Monoclinic La2VFeO6 from first principles

The starting structure is Materials Project mp-1223233.

VASP relaxed the atoms and the lattice in PBE+U, with PBE PAW potentials (O, V_pv, Fe_pv, La), a 520 eV cutoff, Gaussian smearing of 0.05 eV, U = 3.25 eV on V d, U = 5.3 eV on Fe d and 5×4×3 k-points along the computed cell's own vectors. r2SCAN was run once at that geometry, with no U, from the same starting spins. The spins are collinear and spin–orbit coupling is left out, so no moment has an orbital part. An atom's moment is the part within a sphere round it, so the atoms' moments needn't add up to the cell's. In a test, such moments on V to Ni lay typically 0.2 to 0.4 μB from measured ordered moments. In a test, a search of spin orders like the one below ended with antiparallel spins for three in four known antiferromagnets, and with parallel ones for seven in eight ferromagnets.

Computing times, on virtual CPUs of a shared Intel Xeon server
Method | k-points | Work | Runs | Total CPU time
PBE+U (VASP) | 5×4×3 | 1 cell of 20 atoms, relaxed | 12 | 34 h
r2SCAN (VASP) | 5×4×3 | 1 cell of 20 atoms, fixed geometry | 1 | 3.7 h
A total includes any relaxation, mostly from another method's geometry, and further runs for band edges, spin states, other properties or references, whose cells and meshes can differ.

The PBE+U formation energy is against the pure elements, each relaxed by the same method but with no U on V or Fe. It includes the fitted corrections of Wang et al. (2021) that the Materials Project uses: −0.687 eV for each O, −1.700 eV for each V and −2.256 eV for each Fe. In a test on known compounds, such values lay typically 0.05 eV per atom from measured enthalpies, and over 0.18 in one case of ten. It doesn't show whether the crystal is stable against other compounds.

Property | Method and value
Net spin moment of the 20-atom cell | PBE+U gives 6.00 μB, r2SCAN gives 6.00 μB
Formation energy | PBE+U gives −3.071 eV/atom
Volume | PBE+U gives 12.55 Å³ per atom

In PBE+U the state given has antiparallel spins that don't cancel, and a gap at the computed k-points. Its spins started with sizes of 3 μB on V and 5 μB on Fe. The crystal was first relaxed from a start with parallel spins, and two other patterns of signs were then tried at that geometry. The lower lay 29 meV per atom of Fe or V below the first state, so it was relaxed in its turn and is the one given. The first had parallel spins, with a net moment of 14.00 μB for this cell. An order that wasn't tried may lie lower. The relaxation kept the symmetry of the atoms and their starting spins. Any distortions of under 0.02 Å were then averaged out.

The crystal is monoclinic, P21/c (No. 14), with a = 5.574 Å, b = 5.679 Å, c = 9.690 Å, β = 125.1°. These and the sites are of the conventional cell, and the computed one has 20 atoms.

Element | Site | Position | Spin moment in PBE+U (μB) | Spin moment in r2SCAN (μB)
O | 4e | 0.3342, 0.4800, 0.2496 | 0.08 | 0.09
O | 4e | 0.1644, 0.2900, 0.4558 | 0.08 | 0.09
O | 4e | 0.7535, 0.2897, 0.0450 | 0.08 | 0.10
V | 2b | 1/2, 0, 0 | −1.74 | −1.55
Fe | 2c | 0, 0, 1/2 | 4.26 | 4.02
La | 4e | 0.2396, 0.0441, 0.2496 | 0.00 | −0.01